Computed properties of Zn5SSe3Te (R3m)

The starting structure is that of ZnSe (F-43m), with 1/5 of the Se replaced by Te and 1/5 of the Se replaced by S in one ordered arrangement.

Method
The geometry is from HSE06 (our DFT code, 420 eV cutoff) under symmetry constraints. Single-point runs followed with r2SCAN+rVV10+SOC (our DFT code). Values from r2SCAN (our DFT code) follow a separate relaxation.

Computing times, on virtual CPUs of a shared AMD EPYC server
Method | k-points | One run
HSE06 (our DFT code) | 7×7×7 | 76 s on 12 CPUs
HSE06 (VASP) | 4×4×4 | not given
r2SCAN (our DFT code) | 7×7×7 | 2.6 min on 1 CPU
r2SCAN+rVV10+SOC (our DFT code) | 7×7×7 | 2.1 min on 4 CPUs
HSE12 (VASP) | 4×4×4 | not given
One run is the wall time to compute the 10-atom cell from scratch, at fixed geometry with those k-points, plus any analysis of its bands, orbitals and charges, which differs between methods. Semilocal runs correct the energies, forces and stresses of HSE06 (VASP) and HSE12 (VASP) for a coarse k-mesh, and a single run's time leaves them out.

The formation energy's elemental references include the S8 molecule.

Structure
data_Zn5SSe3Te
_symmetry_space_group_name_H-M 'R3m'
_symmetry_Int_Tables_number 160
_cell_length_a 4.057
_cell_length_b 4.057
_cell_length_c 49.711
_cell_angle_alpha 90
_cell_angle_beta 90
_cell_angle_gamma 120
loop_
_atom_site_label
_atom_site_fract_x
_atom_site_fract_y
_atom_site_fract_z
S1 0 0 0.1472
Zn1 0 0 0.0017
Zn2 0 0 0.401
Zn3 0 0 0.8004
Zn4 0 0 0.1942
Zn5 0 0 0.6024
Se1 0 0 0.3514
Se2 0 0 0.7506
Se3 0 0 0.9521
Te1 0 0 0.5491

Properties
Band gap (eV): HSE06 gives 1.28, r2SCAN gives 0.87, r2SCAN+rVV10+SOC gives 0.50
Formation energy (eV/atom): HSE06 gives −0.810, r2SCAN gives −0.787
Volume per atom (Å³): HSE06 gives 23.62, r2SCAN gives 23.20
Harmonic-mean electron mass (m_e): r2SCAN gives 0.139, r2SCAN+rVV10+SOC gives 0.128

In HSE06 the gap is direct; the valence edge is mainly Te p; the conduction edge is mainly Zn s and Se s. The hybrid HSE12 in the program VASP disagrees on the band gap, giving 1.60 eV.

Stability
At 0 K, PBEsol in our DFT code finds no imaginary vibration at the zone centre.